Mo2O5 (Cmmm)

This crystal was derived from Cr2O5 (Pmmn) by replacing Cr by Mo.

The geometry is from rev-vdW-DF2 (VASP, 520 eV cutoff) under symmetry constraints.

Computing times, on virtual CPUs of a shared server
Method | k-points | One run
rev-vdW-DF2 (VASP) | 8×3×7 | 2.9 min on 8 CPUs
One run is the wall time to compute the 14-atom cell from scratch, at fixed geometry with those k-points, plus any analysis of its bands, orbitals and charges, which differs between methods.

The cell's proportions changed by 42% as it relaxed. A machine-learned potential finds that this structure, once disturbed, distorts and gains at least 19 meV per atom.

data_Mo2O5
_symmetry_space_group_name_H-M 'Cmmm'
_symmetry_Int_Tables_number 65
_cell_length_a 3.708
_cell_length_b 13.064
_cell_length_c 3.797
_cell_angle_alpha 90
_cell_angle_beta 90
_cell_angle_gamma 90
loop_
_atom_site_label
_atom_site_fract_x
_atom_site_fract_y
_atom_site_fract_z
O1 0 0.1905 0.5
O2 0 0.3559 0
O3 0 0.5 0.5
Mo1 0 0.3575 0.5

Mo has 6 O at 1.86 to 2.18 Å.

Property | rev-vdW-DF2
Formation energy (eV/atom) | −2.111
Volume per atom (Å³) | 13.14

It has no band gap in rev-vdW-DF2.

At 0 K, rev-vdW-DF2 finds no imaginary vibration at the zone centre.